Relaxed structures: HgSnSe

In HgSnSe, every Hg atom was replaced by Zn or Cd. Each began in the structure of HgSnSe, and the atoms and the lattice relaxed within its symmetry.

HgSnSe (P3m1), relaxed in r2SCAN (our DFT code):
{"group": "P3m1", "cell": {"a": 4.261, "c": 5.529}, "sites": [["Hg", "1b", "1/3", "2/3", 0.0033], ["Se", "1a", 0, 0, 0.6074], ["Sn", "1c", "2/3", "1/3", 0.3563]]}

HgSnSe (P3m1), relaxed in AM05 (Quantum ESPRESSO):
{"group": "P3m1", "cell": {"a": 4.176, "c": 5.359}, "sites": [["Hg", "1b", "1/3", "2/3", 0.9927], ["Se", "1a", 0, 0, 0.6256], ["Sn", "1c", "2/3", "1/3", 0.3487]]}

HgSnSe (P3m1), relaxed in MS-PBEl (VASP):
{"group": "P3m1", "cell": {"a": 4.28, "c": 5.584}, "sites": [["Hg", "1b", "1/3", "2/3", 0.0088], ["Se", "1a", 0, 0, 0.6026], ["Sn", "1c", "2/3", "1/3", 0.3556]]}

HgSnSe (P3m1), relaxed in r2SCAN+SOC (our DFT code):
{"group": "P3m1", "cell": {"a": 4.246, "c": 5.412}, "sites": [["Hg", "1b", "1/3", "2/3", 0.001], ["Se", "1a", 0, 0, 0.6145], ["Sn", "1c", "2/3", "1/3", 0.3514]]}

HgSnSe (P3m1), relaxed in HISS (our DFT code):
{"group": "P3m1", "cell": {"a": 4.247, "c": 5.588}, "sites": [["Hg", "1b", "1/3", "2/3", 0.0001], ["Se", "1a", 0, 0, 0.6056], ["Sn", "1c", "2/3", "1/3", 0.3613]]}

HgSnSe (P3m1), relaxed in LDA (CP2K):
{"group": "P3m1", "cell": {"a": 4.062, "c": 5.274}, "sites": [["Hg", "1b", "1/3", "2/3", 0.9878], ["Se", "1a", 0, 0, 0.6394], ["Sn", "1c", "2/3", "1/3", 0.3398]]}

ZnSnSe (P3m1), relaxed in AM05 (Quantum ESPRESSO):
{"group": "P3m1", "cell": {"a": 3.803, "c": 5.215}, "sites": [["Se", "1a", 0, 0, 0.7021], ["Sn", "1c", "2/3", "1/3", 0.3092], ["Zn", "1b", "1/3", "2/3", 0.9558]]}

ZnSnSe (P3m1), relaxed in MS-PBEl (VASP):
{"group": "P3m1", "cell": {"a": 3.839, "c": 5.267}, "sites": [["Se", "1a", 0, 0, 0.7003], ["Sn", "1c", "2/3", "1/3", 0.309], ["Zn", "1b", "1/3", "2/3", 0.9577]]}

ZnSnSe (P3m1), relaxed in HISS (our DFT code):
{"group": "P3m1", "cell": {"a": 3.837, "c": 5.304}, "sites": [["Se", "1a", 0, 0, 0.7036], ["Sn", "1c", "2/3", "1/3", 0.3142], ["Zn", "1b", "1/3", "2/3", 0.9491]]}

ZnSnSe (P3m1), relaxed in HSE06 (our DFT code):
{"group": "P3m1", "cell": {"a": 3.852, "c": 5.305}, "sites": [["Se", "1a", 0, 0, 0.7004], ["Sn", "1c", "2/3", "1/3", 0.315], ["Zn", "1b", "1/3", "2/3", 0.9516]]}

ZnSnSe (P3m1), relaxed in LDA (CP2K):
{"group": "P3m1", "cell": {"a": 3.787, "c": 5.136}, "sites": [["Se", "1a", 0, 0, 0.7003], ["Sn", "1c", "2/3", "1/3", 0.3075], ["Zn", "1b", "1/3", "2/3", 0.9592]]}

CdSnSe (P3m1), relaxed in AM05 (Quantum ESPRESSO):
{"group": "P3m1", "cell": {"a": 3.96, "c": 5.483}, "sites": [["Cd", "1b", "1/3", "2/3", 0.9693], ["Se", "1a", 0, 0, 0.6629], ["Sn", "1c", "2/3", "1/3", 0.3347]]}

CdSnSe (P3m1), relaxed in MS-PBEl (VASP):
{"group": "P3m1", "cell": {"a": 4.019, "c": 5.544}, "sites": [["Cd", "1b", "1/3", "2/3", 0.9713], ["Se", "1a", 0, 0, 0.6608], ["Sn", "1c", "2/3", "1/3", 0.3349]]}

CdSnSe (P3m1), relaxed in r2SCAN+SOC (our DFT code):
{"group": "P3m1", "cell": {"a": 4.029, "c": 5.5}, "sites": [["Cd", "1b", "1/3", "2/3", 0.9704], ["Se", "1a", 0, 0, 0.6619], ["Sn", "1c", "2/3", "1/3", 0.3348]]}

CdSnSe (P3m1), relaxed in HISS (our DFT code):
{"group": "P3m1", "cell": {"a": 3.999, "c": 5.561}, "sites": [["Cd", "1b", "1/3", "2/3", 0.9657], ["Se", "1a", 0, 0, 0.6625], ["Sn", "1c", "2/3", "1/3", 0.3388]]}

CdSnSe (P3m1), relaxed in HSE06 (our DFT code):
{"group": "P3m1", "cell": {"a": 4.012, "c": 5.581}, "sites": [["Cd", "1b", "1/3", "2/3", 0.9669], ["Se", "1a", 0, 0, 0.6607], ["Sn", "1c", "2/3", "1/3", 0.3393]]}

CdSnSe (P3m1), relaxed in LDA (CP2K):
{"group": "P3m1", "cell": {"a": 3.957, "c": 5.389}, "sites": [["Cd", "1b", "1/3", "2/3", 0.9714], ["Se", "1a", 0, 0, 0.6626], ["Sn", "1c", "2/3", "1/3", 0.333]]}

ZnSnSe (P3m1), held on the lattice of HgSnSe, relaxed in r2SCAN (our DFT code) (doubtful):
{"group": "P3m1", "cell": {"a": 4.259, "c": 5.522}, "sites": [["Se", "1a", 0, 0, 0.63], ["Sn", "1c", "2/3", "1/3", 0.3479], ["Zn", "1b", "1/3", "2/3", 0.9891]]}

ZnSnSe (P3m1), held on the lattice of HgSnSe, relaxed in PBEsol (our DFT code):
{"group": "P3m1", "cell": {"a": 4.132, "c": 5.318}, "sites": [["Se", "1a", 0, 0, 0.6953], ["Sn", "1c", "2/3", "1/3", 0.3212], ["Zn", "1b", "1/3", "2/3", 0.9505]]}

ZnSnSe (P3m1), held on the lattice of HgSnSe, relaxed in AM05 (Quantum ESPRESSO):
{"group": "P3m1", "cell": {"a": 4.227, "c": 5.279}, "sites": [["Se", "1a", 0, 0, 0.6626], ["Sn", "1c", "2/3", "1/3", 0.3389], ["Zn", "1b", "1/3", "2/3", 0.9655]]}

ZnSnSe (P3m1), held on the lattice of HgSnSe, relaxed in MS-PBEl (VASP):
{"group": "P3m1", "cell": {"a": 4.281, "c": 5.574}, "sites": [["Se", "1a", 0, 0, 0.6148], ["Sn", "1c", "2/3", "1/3", 0.3509], ["Zn", "1b", "1/3", "2/3", 0.0013]]}

ZnSnSe (P3m1), held on the lattice of HgSnSe, relaxed in r2SCAN+SOC (our DFT code):
{"group": "P3m1", "cell": {"a": 4.244, "c": 5.407}, "sites": [["Se", "1a", 0, 0, 0.6472], ["Sn", "1c", "2/3", "1/3", 0.3426], ["Zn", "1b", "1/3", "2/3", 0.9772]]}

ZnSnSe (P3m1), held on the lattice of HgSnSe, relaxed in HISS (our DFT code):
{"group": "P3m1", "cell": {"a": 4.249, "c": 5.565}, "sites": [["Se", "1a", 0, 0, 0.6179], ["Sn", "1c", "2/3", "1/3", 0.3567], ["Zn", "1b", "1/3", "2/3", 0.9923]]}

ZnSnSe (P3m1), held on the lattice of HgSnSe, relaxed in HSE06 (our DFT code):
{"group": "P3m1", "cell": {"a": 4.258, "c": 5.703}, "sites": [["Se", "1a", 0, 0, 0.6092], ["Sn", "1c", "2/3", "1/3", 0.3578], ["Zn", "1b", "1/3", "2/3", 0]]}

ZnSnSe (P3m1), held on the lattice of HgSnSe, relaxed in LDA (CP2K):
{"group": "P3m1", "cell": {"a": 4.096, "c": 5.209}, "sites": [["Se", "1a", 0, 0, 0.6986], ["Sn", "1c", "2/3", "1/3", 0.3151], ["Zn", "1b", "1/3", "2/3", 0.9533]]}
